Computed properties of In2Ga2P2SbAs (Pm)

This crystal was derived from InGaPSb (Pmc21; itself made from GaSb by substitution) by replacing 50% of the Sb by As in an ordered pattern.

r2SCAN: meta-GGA DFT (VASP), gave the structure
PBE0: hybrid DFT (PySCF), at the r2SCAN geometry
PBEsol: plane-wave DFT (VASP), relaxed for itself

Computing times, on virtual CPUs of a shared Intel Xeon server
Method | k-points | One run
r2SCAN (VASP) | 7×4×4 | not given
PBEsol (VASP) | 7×4×4 | not given
r2SCAN+D3(BJ) (GPAW) | 7×4×4 | 8.5 min on 2 CPUs
PBE0 (PySCF) | 4×2×2 | not given
One run is the wall time to compute the 8-atom cell from scratch, at fixed geometry with those k-points, plus any analysis of its bands, orbitals and charges, which differs between methods.

The formation energy's elemental references include orthorhombic P.

{"space_group": "Pm (No. 6)", "abc_angstrom": [6.816, 4.165, 7.216], "angles": [90, 90.18, 90], "sites": [["P", "1b", 0.8625, 0.5, 0.8477], ["P", "1b", 0.361, 0.5, 0.1445], ["Ga", "1b", 0.5099, 0.5, 0.8452], ["Ga", "1b", 0.0122, 0.5, 0.1411], ["In", "1a", 0.0018, 0, 0.6914], ["In", "1a", 0.4757, 0, 0.3235], ["As", "1a", 0.3908, 0, 0.6859], ["Sb", "1a", 0.8857, 0, 0.3207]]}

At 0 K, r2SCAN finds no imaginary vibration at the zone centre. Its r2SCAN energy of mixing from InGaPSb and InGaPAs in the Pmc21 structure is +13 meV/atom.

Method | Band gap (eV) | Formation energy (eV/atom) | Volume per atom (Å³) | Bulk modulus (GPa)
r2SCAN | 0.32 | −0.344 | 25.61 | n/a
PBE0 | 1.21 | n/a | n/a | n/a
PBEsol | 0.00 | −0.202 | 25.34 | 62

In r2SCAN the valence edge is mainly Sb p and P p.